Relaxed structures: ZnSnPAs

A uniaxial stress strained ZnSnPAs along [010]. Positive strain is tensile. Indices refer to the conventional cell of the ordered crystal (Pmm2). On the tetragonal axes of the simpler crystal in which P and As aren't told apart, [010] is of the type <100>. The atoms and the rest of the lattice relaxed, so that the only stress is the imposed one.

ZnSnPAs (Pmm2), relaxed in revPBE+D3(BJ) (GPAW):
{"group": "Pmm2", "cell": {"a": 4.046, "b": 4.056, "c": 5.688}, "sites": [["As", "1c", 0.5, 0, 0.7744], ["P", "1b", 0, 0.5, 0.2234], ["Sn", "1d", 0.5, 0.5, 0.4909], ["Zn", "1a", 0, 0, 0.0114]]}

ZnSnPAs (Pmm2), relaxed in rev-vdW-DF2 (CP2K):
{"group": "Pmm2", "cell": {"a": 4.139, "b": 4.144, "c": 5.806}, "sites": [["As", "1c", 0.5, 0, 0.7749], ["P", "1b", 0, 0.5, 0.2223], ["Sn", "1d", 0.5, 0.5, 0.4912], ["Zn", "1a", 0, 0, 0.0115]]}

ZnSnPAs (Pmm2), -1% uniaxial strain along [010], relaxed in PBE (VASP):
{"group": "Pmm2", "cell": {"a": 4.09, "b": 4.124, "c": 5.829}, "sites": [["As", "1b", 0, 0.5, 0.2261], ["P", "1c", 0.5, 0, 0.7745], ["Sn", "1d", 0.5, 0.5, 0.5098], ["Zn", "1a", 0, 0, 0.9896]]}

ZnSnPAs (Pmm2), -1% uniaxial strain along [010], relaxed in revPBE+D3(BJ) (GPAW):
{"group": "Pmm2", "cell": {"a": 4.015, "b": 4.045, "c": 5.719}, "sites": [["As", "1b", 0, 0.5, 0.2251], ["P", "1c", 0.5, 0, 0.7754], ["Sn", "1d", 0.5, 0.5, 0.5098], ["Zn", "1a", 0, 0, 0.9898]]}

ZnSnPAs (Pmm2), -1% uniaxial strain along [010], relaxed in rev-vdW-DF2 (CP2K):
{"group": "Pmm2", "cell": {"a": 4.103, "b": 4.143, "c": 5.823}, "sites": [["As", "1b", 0, 0.5, 0.2245], ["P", "1c", 0.5, 0, 0.7766], ["Sn", "1d", 0.5, 0.5, 0.5094], ["Zn", "1a", 0, 0, 0.9895]]}

ZnSnPAs (Pmm2), -0.5% uniaxial strain along [010], relaxed in PBE (VASP):
{"group": "Pmm2", "cell": {"a": 4.111, "b": 4.124, "c": 5.815}, "sites": [["As", "1b", 0, 0.5, 0.2263], ["P", "1c", 0.5, 0, 0.7751], ["Sn", "1d", 0.5, 0.5, 0.5095], ["Zn", "1a", 0, 0, 0.9892]]}

ZnSnPAs (Pmm2), -0.5% uniaxial strain along [010], relaxed in revPBE+D3(BJ) (GPAW):
{"group": "Pmm2", "cell": {"a": 4.036, "b": 4.046, "c": 5.703}, "sites": [["As", "1b", 0, 0.5, 0.2254], ["P", "1c", 0.5, 0, 0.776], ["Sn", "1d", 0.5, 0.5, 0.5095], ["Zn", "1a", 0, 0, 0.9892]]}

ZnSnPAs (Pmm2), -0.5% uniaxial strain along [010], relaxed in rev-vdW-DF2 (CP2K):
{"group": "Pmm2", "cell": {"a": 4.123, "b": 4.14, "c": 5.815}, "sites": [["As", "1b", 0, 0.5, 0.2249], ["P", "1c", 0.5, 0, 0.7772], ["Sn", "1d", 0.5, 0.5, 0.5091], ["Zn", "1a", 0, 0, 0.9888]]}

ZnSnPAs (Pmm2), +0.5% uniaxial strain along [010], relaxed in PBE (VASP):
{"group": "Pmm2", "cell": {"a": 4.123, "b": 4.152, "c": 5.787}, "sites": [["As", "1c", 0.5, 0, 0.7733], ["P", "1b", 0, 0.5, 0.2239], ["Sn", "1d", 0.5, 0.5, 0.4912], ["Zn", "1a", 0, 0, 0.0116]]}

ZnSnPAs (Pmm2), +0.5% uniaxial strain along [010], relaxed in revPBE+D3(BJ) (GPAW):
{"group": "Pmm2", "cell": {"a": 4.046, "b": 4.076, "c": 5.672}, "sites": [["As", "1c", 0.5, 0, 0.7741], ["P", "1b", 0, 0.5, 0.2227], ["Sn", "1d", 0.5, 0.5, 0.4912], ["Zn", "1a", 0, 0, 0.012]]}

ZnSnPAs (Pmm2), +0.5% uniaxial strain along [010], relaxed in rev-vdW-DF2 (CP2K):
{"group": "Pmm2", "cell": {"a": 4.139, "b": 4.165, "c": 5.791}, "sites": [["As", "1c", 0.5, 0, 0.7748], ["P", "1b", 0, 0.5, 0.2218], ["Sn", "1d", 0.5, 0.5, 0.4915], ["Zn", "1a", 0, 0, 0.0119]]}

ZnSnPAs (Pmm2), +1% uniaxial strain along [010], relaxed in PBE (VASP):
{"group": "Pmm2", "cell": {"a": 4.123, "b": 4.173, "c": 5.773}, "sites": [["As", "1c", 0.5, 0, 0.7731], ["P", "1b", 0, 0.5, 0.2234], ["Sn", "1d", 0.5, 0.5, 0.4915], ["Zn", "1a", 0, 0, 0.0121]]}

ZnSnPAs (Pmm2), +1% uniaxial strain along [010], relaxed in revPBE+D3(BJ) (GPAW):
{"group": "Pmm2", "cell": {"a": 4.046, "b": 4.096, "c": 5.656}, "sites": [["As", "1c", 0.5, 0, 0.7739], ["P", "1b", 0, 0.5, 0.2221], ["Sn", "1d", 0.5, 0.5, 0.4915], ["Zn", "1a", 0, 0, 0.0125]]}

ZnSnPAs (Pmm2), +1% uniaxial strain along [010], relaxed in r2SCAN (GPAW):
{"group": "Pmm2", "cell": {"a": 4.07, "b": 4.116, "c": 5.703}, "sites": [["As", "1c", 0.5, 0, 0.7729], ["P", "1b", 0, 0.5, 0.2237], ["Sn", "1d", 0.5, 0.5, 0.4922], ["Zn", "1a", 0, 0, 0.0112]]}

ZnSnPAs (Pmm2), +1% uniaxial strain along [010], relaxed in rev-vdW-DF2 (CP2K):
{"group": "Pmm2", "cell": {"a": 4.139, "b": 4.185, "c": 5.777}, "sites": [["As", "1c", 0.5, 0, 0.7746], ["P", "1b", 0, 0.5, 0.2212], ["Sn", "1d", 0.5, 0.5, 0.4918], ["Zn", "1a", 0, 0, 0.0124]]}

ZnSnPAs (Pmm2), +1% uniaxial strain along [010], other dimensions held, relaxed in PBE (VASP):
{"group": "Pmm2", "cell": {"a": 4.124, "b": 4.173, "c": 5.802}, "sites": [["As", "1c", 0.5, 0, 0.7728], ["P", "1b", 0, 0.5, 0.2238], ["Sn", "1d", 0.5, 0.5, 0.4915], ["Zn", "1a", 0, 0, 0.012]]}

ZnSnPAs (Pmm2), +1% uniaxial strain along [010], other dimensions held, relaxed in revPBE+D3(BJ) (GPAW):
{"group": "Pmm2", "cell": {"a": 4.046, "b": 4.096, "c": 5.688}, "sites": [["As", "1c", 0.5, 0, 0.7735], ["P", "1b", 0, 0.5, 0.2225], ["Sn", "1d", 0.5, 0.5, 0.4915], ["Zn", "1a", 0, 0, 0.0125]]}

ZnSnPAs (Pmm2), +1% uniaxial strain along [010], other dimensions held, relaxed in rev-vdW-DF2 (CP2K):
{"group": "Pmm2", "cell": {"a": 4.139, "b": 4.185, "c": 5.806}, "sites": [["As", "1c", 0.5, 0, 0.7743], ["P", "1b", 0, 0.5, 0.2216], ["Sn", "1d", 0.5, 0.5, 0.4918], ["Zn", "1a", 0, 0, 0.0123]]}
